Monoclinic Hf2VN2 from first principles

This crystal was modelled from Hf2TiN2 (C2/m) by replacing Ti by V.

Method
The geometry is from r2SCAN (our DFT code, 500 eV cutoff) under symmetry constraints. Values from the machine-learned potential SevenNet-0 follow a separate relaxation.

Computing times, on virtual CPUs of a shared AMD EPYC server
Method | k-points | One run
r2SCAN (our DFT code) | 8×8×6 | 96 s on 1 CPU
SCAN (VASP) | 8×8×6 | not given
SevenNet-0 | n/a | under 1 s on 1 CPU
PBEsol+DMFT (w2dynamics) | 8×8×6 | not given
One run is the wall time to compute the 10-atom cell from scratch, at fixed geometry with those k-points, plus any analysis of its bands, orbitals and charges, which differs between methods. DMFT's k-points and times are for primitive cells, which can have fewer atoms, and one run covers its bands and all the iterations of its loop.

The density of states is a broadened average over interpolated bands, and can be 20% or more from the value at the Fermi level itself.

Structure
The crystal is monoclinic (C2/m). Its primitive cell in fractional coordinates:
a, b, c = 5.462, 5.462, 6.096 Å; α, β, γ = 113.1°, 113.1°, 49.53°
N 0.1699 0.1699 0.0847
N 0.8301 0.8301 0.9153
N 0.4927 0.4927 0.7511
N 0.5073 0.5073 0.2489
V 0.3619 0.3619 0.3974
V 0.6381 0.6381 0.6026
Hf 0.0261 0.0261 0.2762
Hf 0.9739 0.9739 0.7238
Hf 0.3202 0.3202 0.8882
Hf 0.6798 0.6798 0.1118

Properties
Property | r2SCAN | SevenNet-0
Formation energy (eV/atom) | −1.515 | −1.293
Volume per atom (Å³) | 12.47 | 12.72
Bulk modulus (GPa) | 232 | 193
Density of states within 0.4 eV of E_F (states/eV per atom) | 0.41 | n/a
Shear modulus (GPa) | 149 | 65
Debye temperature from elasticity (K) | 510 | 343

It has no band gap in r2SCAN, and the states at the Fermi level are mainly V d and Hf d. Dynamical mean-field theory (PBEsol+DMFT in w2dynamics; U = 5.8 eV and J = 0.64 eV on V d; a static U of 6 eV on N p) describes the paramagnet at 600 K. Such results depend on U and J, and some true Mott insulators stay metals. The paramagnet is a Fermi liquid. It has a mass enhancement of 1.2 and no large unscreened d moment.

Stability
At 0 K, PBEsol in our DFT code finds no imaginary vibration at the zone centre.